Relaxed structures: Mg3Zn4Se7

In Mg3Zn4Se7, one Se atom in 21 (site 7 of 7) was replaced by S, As or Bi. All runs used one cell of 42 atoms, in which the atoms and the lattice relaxed.

Mg3Zn4Se7 (R3m), relaxed in HSE06:
{"group": "R3m", "cell": {"a": 4.101, "c": 70.632}, "sites": [["Mg", "3a", 0, 0, 0.2836], ["Mg", "3a", 0, 0, 0.7162], ["Mg", "3a", 0, 0, 0.9999], ["Se", "3a", 0, 0, 0.1086], ["Se", "3a", 0, 0, 0.2471], ["Se", "3a", 0, 0, 0.3959], ["Se", "3a", 0, 0, 0.5342], ["Se", "3a", 0, 0, 0.6798], ["Se", "3a", 0, 0, 0.8214], ["Se", "3a", 0, 0, 0.9635], ["Zn", "3a", 0, 0, 0.1436], ["Zn", "3a", 0, 0, 0.4308], ["Zn", "3a", 0, 0, 0.5691], ["Zn", "3a", 0, 0, 0.8564]]}

Mg3Zn4Se7 (R3m), relaxed in r2SCAN+D4:
{"group": "R3m", "cell": {"a": 4.068, "c": 70.137}, "sites": [["Mg", "3a", 0, 0, 0.2833], ["Mg", "3a", 0, 0, 0.7164], ["Mg", "3a", 0, 0, 0.9999], ["Se", "3a", 0, 0, 0.1089], ["Se", "3a", 0, 0, 0.2467], ["Se", "3a", 0, 0, 0.3963], ["Se", "3a", 0, 0, 0.534], ["Se", "3a", 0, 0, 0.6799], ["Se", "3a", 0, 0, 0.8214], ["Se", "3a", 0, 0, 0.9634], ["Zn", "3a", 0, 0, 0.1437], ["Zn", "3a", 0, 0, 0.4311], ["Zn", "3a", 0, 0, 0.5688], ["Zn", "3a", 0, 0, 0.8563]]}

S substituting for Se (site 7 of 7) in Mg3Zn4Se7 (R3m), 1 in 21, relaxed in HSE06:
42
Lattice="6.138 -3.5437 0 0 7.0875 0 -2.046 1.1813 23.4745" pbc="T T T"
Mg 0 0 0.017
Mg 2.046 3.544 0.017
Mg 4.092 0 0.116
Se 0 0 2.582
S 4.092 0 2.585
Se 2.046 3.544 2.582
Mg 4.092 -2.286 3.457
Mg 2.112 1.143 3.457
Mg -0.066 4.687 3.457
Se 4.092 -2.356 6.037
Se 2.052 1.178 6.037
Se -0.006 4.722 6.037
Zn 0.001 2.362 6.844
Zn 4.092 2.364 6.844
Zn 2.045 5.906 6.844
Se 0.002 2.362 9.309
Se 4.092 2.364 9.309
Se 2.044 5.905 9.309
Zn 0 0 10.102
Zn 4.092 0 10.097
Zn 2.046 3.544 10.102
Se 0 0 12.57
Se 4.092 0 12.567
Se 2.046 3.543 12.57
Zn 4.092 -2.362 13.361
Zn 2.046 1.181 13.363
Zn -0.001 4.725 13.361
Se 4.092 -2.362 15.829
Se 2.046 1.181 15.832
Se 0 4.725 15.829
Zn -0.001 2.363 16.623
Zn 4.093 2.363 16.623
Zn 2.046 5.905 16.623
Se -0.005 2.365 19.09
Se 4.097 2.366 19.09
Se 2.046 5.9 19.09
Mg 0.007 0.004 20.012
Mg 4.085 0.004 20.012
Mg 2.046 3.535 20.012
Se 0.018 0.01 22.586
Se 4.074 0.01 22.586
Se 2.046 3.523 22.586

S substituting for Se (site 7 of 7) in Mg3Zn4Se7 (R3m), 1 in 21, relaxed in PBEsol:
42
Lattice="6.0825 -3.5117 -0.0001 -0.0001 7.0233 0 -2.0277 1.1707 23.3301" pbc="T T T"
Mg 0.001 0 0.022
Mg 2.028 3.511 0.022
Mg 4.056 0 0.129
Se 0 0 2.58
S 4.055 0 2.588
Se 2.028 3.511 2.58
Mg 4.055 -2.267 3.478
Mg 2.092 1.133 3.478
Mg -0.065 4.645 3.478
Se 4.054 -2.336 6.052
Se 2.031 1.168 6.052
Se -0.005 4.68 6.052
Zn 0 2.341 6.839
Zn 4.054 2.342 6.839
Zn 2.026 5.853 6.839
Se 0.001 2.341 9.277
Se 4.055 2.343 9.277
Se 2.025 5.852 9.277
Zn 4.054 0 10.046
Zn 0 0 10.05
Zn 2.027 3.512 10.05
Se 0 0 12.491
Se 4.054 0 12.487
Se 2.027 3.512 12.491
Zn 4.055 -2.34 13.263
Zn 2.028 1.17 13.266
Zn -0.001 4.682 13.263
Se 4.055 -2.341 15.703
Se 2.028 1.17 15.706
Se 0 4.682 15.703
Zn -0.001 2.342 16.48
Zn 4.056 2.342 16.48
Zn 2.027 5.852 16.48
Se -0.006 2.344 18.917
Se 4.061 2.344 18.917
Se 2.028 5.846 18.917
Mg 0.008 0.004 19.862
Mg 4.047 0.004 19.861
Mg 2.028 3.502 19.862
Se 0.021 0.012 22.427
Se 4.035 0.012 22.427
Se 2.028 3.488 22.427

S substituting for Se (site 7 of 7) in Mg3Zn4Se7 (R3m), 1 in 21, relaxed in r2SCAN:
42
Lattice="6.1122 -3.5289 0 0 7.0577 0 -2.0374 1.1763 23.391" pbc="T T T"
Mg 0 0 0.018
Mg 2.038 3.529 0.018
Mg 4.075 0 0.116
Se 0 0 2.579
S 4.075 0 2.583
Se 2.037 3.529 2.579
Mg 4.075 -2.279 3.463
Mg 2.102 1.139 3.463
Mg -0.064 4.668 3.463
Se 4.075 -2.346 6.04
Se 2.043 1.173 6.04
Se -0.006 4.702 6.04
Zn 0.001 2.352 6.839
Zn 4.075 2.354 6.839
Zn 2.036 5.881 6.839
Se 0.001 2.352 9.29
Se 4.075 2.355 9.29
Se 2.035 5.88 9.29
Zn 0 0 10.072
Zn 4.074 0 10.067
Zn 2.037 3.529 10.072
Se 0 0 12.526
Se 4.074 0 12.522
Se 2.037 3.529 12.526
Zn 4.075 -2.352 13.306
Zn 2.038 1.176 13.309
Zn -0.001 4.705 13.306
Se 4.075 -2.352 15.76
Se 2.038 1.176 15.763
Se 0 4.705 15.76
Zn -0.001 2.353 16.545
Zn 4.076 2.353 16.545
Zn 2.037 5.88 16.545
Se -0.005 2.355 18.998
Se 4.08 2.355 18.998
Se 2.037 5.875 18.998
Mg 0.007 0.004 19.925
Mg 4.068 0.004 19.925
Mg 2.038 3.521 19.925
Se 0.018 0.01 22.496
Se 4.057 0.01 22.495
Se 2.038 3.508 22.496

S substituting for Se (site 7 of 7) in Mg3Zn4Se7 (R3m), 1 in 21, relaxed in r2SCAN+D4:
42
Lattice="6.0897 -3.5159 0 0 7.0317 0 -2.0299 1.172 23.3108" pbc="T T T"
Mg 0 0 0.019
Mg 2.03 3.516 0.019
Mg 4.06 0 0.118
Se 0 0 2.572
S 4.06 0 2.576
Se 2.03 3.516 2.572
Mg 4.06 -2.27 3.455
Mg 2.094 1.135 3.455
Mg -0.064 4.651 3.455
Se 4.06 -2.338 6.021
Se 2.035 1.169 6.022
Se -0.005 4.685 6.021
Zn 0.001 2.343 6.817
Zn 4.06 2.345 6.817
Zn 2.028 5.859 6.817
Se 0.001 2.343 9.259
Se 4.06 2.346 9.259
Se 2.028 5.859 9.259
Zn 0 0 10.037
Zn 4.059 0 10.032
Zn 2.03 3.516 10.037
Se 0 0 12.482
Se 4.059 0 12.479
Se 2.03 3.516 12.482
Zn 4.06 -2.343 13.259
Zn 2.03 1.172 13.261
Zn -0.001 4.688 13.259
Se 4.06 -2.344 15.703
Se 2.03 1.172 15.706
Se 0 4.688 15.703
Zn -0.001 2.344 16.485
Zn 4.061 2.345 16.485
Zn 2.03 5.859 16.485
Se -0.005 2.347 18.93
Se 4.065 2.347 18.93
Se 2.03 5.854 18.93
Mg 0.007 0.004 19.857
Mg 4.053 0.004 19.857
Mg 2.03 3.508 19.857
Se 0.018 0.01 22.418
Se 4.042 0.01 22.418
Se 2.03 3.495 22.418

As substituting for Se (site 7 of 7) in Mg3Zn4Se7 (R3m), 1 in 21, spin-polarized, relaxed in HSE06:
42
Lattice="6.1846 -3.5707 0.0097 -0.0416 7.0693 -0.0049 -2.0333 1.1739 23.6826" pbc="T T T"
Mg 2.06 3.518 0
Mg -0.025 7.049 -0.005
As 4.026 0.024 2.48
Se 2.099 3.594 2.601
Se -0.071 6.977 2.597
Mg 2.009 1.188 3.538
Mg 4.23 -2.364 3.627
Mg 0.011 4.612 3.618
Se 2.018 1.184 6.139
Se 4.116 -2.369 6.186
Se -0.041 4.714 6.176
Zn 2.054 -1.17 6.966
Zn 4.074 2.329 6.966
Zn -0.013 2.356 6.996
Se 2.059 -1.186 9.433
Se 4.09 2.332 9.433
Se -0.016 2.358 9.45
Zn 4.111 -0.025 10.237
Zn 2.043 3.523 10.229
Zn -0.037 7.061 10.224
Se 4.116 -0.028 12.702
Se 2.042 3.52 12.695
Se -0.035 7.063 12.69
Zn 4.139 -2.39 13.498
Zn 2.063 1.158 13.489
Zn -0.011 4.703 13.488
Se 2.064 1.157 15.954
Se -0.009 4.703 15.955
Se 4.099 4.678 15.959
Zn 0.012 2.341 16.748
Zn 2.089 -1.203 16.754
Zn 4.12 2.315 16.754
Se 2.094 -1.197 19.22
Se 0.02 2.337 19.213
Se 4.117 2.308 19.22
Mg 2.074 3.511 20.132
Mg -0.012 7.041 20.127
Mg 4.161 -0.054 20.154
Se 4.174 -0.062 22.729
Se 2.07 3.528 22.703
Se -0.028 7.035 22.698
Mg 2.094 1.14 23.578

As substituting for Se (site 7 of 7) in Mg3Zn4Se7 (R3m), 1 in 21, spin-polarized, relaxed in PBEsol:
42
Lattice="6.0868 -3.5142 0.0029 -0.0079 7.0148 -0.0015 -2.0206 1.1666 23.5649" pbc="T T T"
Mg 2.027 3.504 0.01
Mg -0.005 7.012 0.009
As 4.041 0.004 2.468
Se 2.036 3.515 2.605
Se -0.01 7 2.603
Mg 4.077 -2.308 3.624
Mg 2.046 1.155 3.61
Mg -0.026 4.642 3.622
Se 2.019 1.171 6.187
Se -0.001 4.678 6.192
Se 4.051 4.668 6.193
Zn 2.034 -1.167 6.979
Zn -0.005 2.339 6.984
Zn 4.052 2.327 6.979
Se 2.031 -1.171 9.415
Se -0.001 2.338 9.418
Se 4.054 2.332 9.415
Zn 4.058 -0.006 10.194
Zn 2.027 3.504 10.19
Zn -0.005 7.012 10.189
Se 4.059 -0.007 12.632
Se 2.027 3.504 12.629
Se -0.005 7.012 12.627
Zn 4.063 -2.346 13.411
Zn 2.031 1.164 13.406
Zn 0 4.674 13.408
Se 4.063 -2.346 15.848
Se 2.031 1.164 15.842
Se 0 4.674 15.845
Zn 2.036 -1.174 16.625
Zn 0.005 2.334 16.624
Zn 4.058 2.329 16.625
Se 2.037 -1.165 19.058
Se 0.012 2.33 19.057
Se 4.051 2.324 19.058
Mg 4.076 -0.016 20.012
Mg 2.033 3.513 20.007
Mg -0.01 7.003 20.006
Se 4.091 -0.025 22.573
Se 2.033 3.531 22.568
Se -0.026 6.994 22.566
Mg 2.036 1.161 23.469

As substituting for Se (site 7 of 7) in Mg3Zn4Se7 (R3m), 1 in 21, spin-polarized, relaxed in r2SCAN:
42
Lattice="6.1554 -3.5538 0.0086 -0.0405 7.0375 -0.0043 -2.0268 1.1701 23.592" pbc="T T T"
Mg 2.052 3.501 0.003
Mg -0.022 7.017 -0.001
As 4.011 0.022 2.479
Se 2.087 3.578 2.6
Se -0.071 6.948 2.595
Mg 2.007 1.18 3.542
Mg 4.205 -2.343 3.626
Mg 0.001 4.591 3.618
Se 2.006 1.18 6.139
Se 4.093 -2.357 6.185
Se -0.042 4.695 6.176
Zn 2.043 -1.164 6.958
Zn -0.016 2.347 6.987
Zn 4.054 2.32 6.958
Se 2.048 -1.179 9.409
Se -0.018 2.348 9.427
Se 4.07 2.323 9.409
Zn 4.091 -0.024 10.202
Zn 2.032 3.508 10.195
Zn -0.038 7.031 10.191
Se 2.032 3.506 12.646
Se -0.036 7.032 12.642
Se 4.095 -0.026 12.653
Zn 4.118 -2.378 13.438
Zn 2.051 1.154 13.43
Zn -0.012 4.683 13.43
Se 2.053 1.153 15.88
Se -0.01 4.683 15.881
Se 4.079 4.658 15.885
Zn 2.077 -1.196 16.67
Zn 0.011 2.332 16.665
Zn 4.099 2.306 16.67
Se 2.082 -1.19 19.12
Se 0.018 2.328 19.114
Se 4.097 2.299 19.12
Mg 2.062 3.496 20.041
Mg -0.012 7.011 20.037
Mg 4.139 -0.052 20.061
Se 4.153 -0.06 22.631
Se 2.06 3.513 22.607
Se -0.028 7.004 22.602
Mg 2.083 1.135 23.496

As substituting for Se (site 7 of 7) in Mg3Zn4Se7 (R3m), 1 in 21, spin-polarized, relaxed in r2SCAN+D4:
42
Lattice="6.1345 -3.5417 0.0079 -0.0418 7.0111 -0.0039 -2.0219 1.1674 23.5127" pbc="T T T"
Mg 2.051 3.484 0.009
Mg -0.017 6.986 0.005
As 3.995 0.022 2.469
Se 2.08 3.567 2.595
Se -0.074 6.92 2.591
Mg 1.998 1.175 3.531
Mg 4.193 -2.331 3.614
Mg -0.002 4.569 3.606
Se 1.993 1.178 6.118
Se 4.074 -2.346 6.165
Se -0.049 4.68 6.157
Zn 2.031 -1.157 6.934
Zn 4.034 2.313 6.934
Zn -0.022 2.342 6.964
Se 2.036 -1.172 9.377
Se -0.023 2.342 9.397
Se 4.05 2.317 9.377
Zn 4.072 -0.022 10.167
Zn 2.02 3.497 10.16
Zn -0.044 7.006 10.156
Se 4.078 -0.025 12.609
Se 2.021 3.494 12.603
Se -0.04 7.008 12.599
Zn 4.102 -2.368 13.391
Zn 2.041 1.15 13.382
Zn -0.016 4.667 13.383
Se 2.045 1.148 15.824
Se 4.063 4.64 15.829
Se -0.012 4.666 15.825
Zn 2.07 -1.192 16.612
Zn 0.01 2.323 16.607
Zn 4.084 2.297 16.612
Se 0.019 2.318 19.048
Se 2.076 -1.187 19.054
Se 4.083 2.289 19.054
Mg 4.127 -0.054 19.995
Mg 2.057 3.481 19.975
Mg -0.012 6.983 19.971
Se 2.055 3.498 22.53
Se -0.027 6.976 22.526
Se 4.143 -0.063 22.555
Mg 2.08 1.128 23.416

Bi substituting for Se (site 7 of 7) in Mg3Zn4Se7 (R3m), 1 in 21, spin-polarized, relaxed in HSE06:
42
Lattice="6.1269 -3.5374 -0.0118 0.0373 7.1393 0.0059 -2.0768 1.1991 23.8373" pbc="T T T"
Bi 4.154 -0.011 2.444
Se 0.009 0.092 2.608
Se 1.992 3.527 2.608
Mg 4.014 4.626 3.665
Mg 0.105 4.93 3.67
Mg 1.926 1.275 3.771
Se 2.058 1.198 6.311
Se 0.05 4.769 6.258
Se 4.126 4.755 6.252
Zn -0.001 2.387 7.063
Zn 4.13 2.404 7.079
Zn 2.087 5.942 7.085
Se 2.044 -1.178 9.54
Se 0.004 2.385 9.531
Se 4.109 2.399 9.54
Zn -0.009 0.008 10.32
Zn 4.09 0.026 10.325
Zn 2.055 3.584 10.32
Se -0.012 0.008 12.788
Se 4.086 0.028 12.789
Se 2.054 3.587 12.788
Zn 2.035 1.212 13.571
Zn 0.007 4.772 13.583
Zn 4.102 4.791 13.577
Se 4.064 -2.346 16.039
Se 2.035 1.212 16.034
Se 0.004 4.771 16.05
Zn 2.014 -1.16 16.827
Zn -0.01 2.393 16.833
Zn 4.079 2.416 16.827
Se 2.011 -1.141 19.292
Se 0.006 2.384 19.298
Se 4.061 2.41 19.292
Mg 4.085 0.028 20.193
Mg 2.028 3.634 20.215
Mg -0.029 7.146 20.221
Se 4.128 0.003 22.762
Se 2.034 3.666 22.789
Se -0.053 7.126 22.795
Mg 2.024 1.218 23.491
Mg 4.043 -2.329 23.809
Mg -0.021 4.781 23.82

Bi substituting for Se (site 7 of 7) in Mg3Zn4Se7 (R3m), 1 in 21, spin-polarized, relaxed in PBEsol:
42
Lattice="6.0835 -3.5123 -0.0026 0.0139 7.0486 0.0013 -2.0355 1.1752 23.7349" pbc="T T T"
Mg 6.075 -3.507 0
Mg 2.029 3.533 0.003
Bi 4.097 -0.013 2.404
Se 0.007 0.035 2.617
Se 2.01 3.505 2.617
Mg 4.032 4.578 3.728
Mg 0.102 4.796 3.73
Mg 1.947 1.228 3.757
Se 2.031 1.18 6.319
Se 0.028 4.705 6.303
Se 4.074 4.688 6.302
Zn 2.036 -1.176 7.096
Zn 0.001 2.352 7.087
Zn 4.073 2.353 7.096
Se 2.033 -1.169 9.53
Se 0.002 2.351 9.524
Se 4.066 2.352 9.53
Zn -0.002 0.002 10.294
Zn 4.06 0.008 10.305
Zn 2.034 3.529 10.294
Se 4.06 0.008 12.741
Se 2.035 3.531 12.734
Se 0.011 7.05 12.735
Zn 2.026 1.182 13.501
Zn 0.005 4.703 13.512
Zn 4.064 4.708 13.511
Se 4.051 -2.339 15.949
Se 2.028 1.182 15.936
Se 0.005 4.702 15.951
Zn 2.02 -1.162 16.718
Zn 0.001 2.351 16.719
Zn 4.053 2.36 16.718
Se 2.019 -1.139 19.153
Se 0.021 2.34 19.154
Se 4.033 2.349 19.153
Mg 4.08 -0.003 20.091
Mg 2.025 3.572 20.096
Mg -0.03 7.037 20.097
Se 4.122 -0.028 22.653
Se 2.025 3.618 22.659
Se -0.07 7.015 22.66
Mg 2.019 1.186 23.357

Bi substituting for Se (site 7 of 7) in Mg3Zn4Se7 (R3m), 1 in 21, spin-polarized, relaxed in r2SCAN:
42
Lattice="6.1012 -3.5226 -0.0103 0.0357 7.1069 0.0051 -2.0638 1.1916 23.757" pbc="T T T"
Bi 4.131 -0.009 2.436
Se 0.009 0.085 2.608
Se 1.989 3.514 2.608
Mg 4.006 4.61 3.675
Mg 0.104 4.897 3.68
Mg 1.93 1.262 3.768
Se 2.051 1.191 6.312
Se 0.052 4.745 6.264
Se 4.111 4.731 6.259
Zn 0.003 2.374 7.061
Zn 4.112 2.388 7.076
Zn 2.081 5.915 7.081
Se 2.039 -1.175 9.522
Se 0.007 2.372 9.514
Se 4.094 2.385 9.522
Zn -0.006 0.006 10.293
Zn 4.075 0.023 10.299
Zn 2.049 3.566 10.293
Se -0.009 0.006 12.746
Se 4.072 0.025 12.748
Se 2.048 3.569 12.746
Zn 2.029 1.204 13.519
Zn 0.009 4.748 13.531
Zn 4.087 4.766 13.526
Se 4.05 -2.338 15.973
Se 2.029 1.205 15.968
Se 0.006 4.748 15.983
Zn 2.009 -1.156 16.752
Zn -0.008 2.38 16.757
Zn 4.063 2.403 16.752
Se 2.004 -1.137 19.202
Se 0.006 2.372 19.208
Se 4.044 2.397 19.202
Mg 4.069 0.026 20.112
Mg 2.021 3.616 20.131
Mg -0.028 7.113 20.136
Se 4.111 0.002 22.677
Se 2.024 3.652 22.7
Se -0.058 7.092 22.705
Mg 2.012 1.214 23.408
Mg 4.026 -2.32 23.734
Mg -0.022 4.76 23.744

Bi substituting for Se (site 7 of 7) in Mg3Zn4Se7 (R3m), 1 in 21, spin-polarized, relaxed in r2SCAN+D4:
42
Lattice="6.077 -3.5085 -0.0101 0.0363 7.0799 0.005 -2.0551 1.1865 23.6794" pbc="T T T"
Bi 4.113 -0.008 2.422
Se 0.007 0.087 2.602
Se 1.978 3.5 2.602
Mg 3.987 4.596 3.666
Mg 0.099 4.879 3.671
Mg 1.927 1.254 3.76
Se 0.055 4.724 6.245
Se 4.099 4.712 6.24
Se 2.048 1.185 6.295
Zn 0.005 2.364 7.039
Zn 4.1 2.377 7.055
Zn 2.077 5.891 7.06
Se 2.034 -1.172 9.493
Se 0.01 2.361 9.484
Se 4.082 2.375 9.493
Zn -0.003 0.005 10.259
Zn 4.062 0.022 10.266
Zn 2.045 3.55 10.259
Se -0.006 0.004 12.704
Se 4.059 0.023 12.706
Se 2.043 3.554 12.704
Zn 2.023 1.199 13.473
Zn 0.012 4.729 13.485
Zn 4.074 4.747 13.48
Se 4.035 -2.33 15.919
Se 2.022 1.2 15.913
Se 0.008 4.729 15.929
Zn 2.001 -1.152 16.695
Zn -0.007 2.371 16.7
Zn 4.048 2.394 16.695
Se 1.995 -1.131 19.137
Se 0.006 2.363 19.142
Se 4.027 2.388 19.137
Mg 4.052 0.027 20.046
Mg 2.011 3.605 20.065
Mg -0.03 7.086 20.07
Se 4.093 0.004 22.601
Se 2.012 3.643 22.625
Se -0.063 7.067 22.63
Mg 2 1.212 23.325
Mg 4.005 -2.308 23.662
Mg -0.026 4.745 23.672
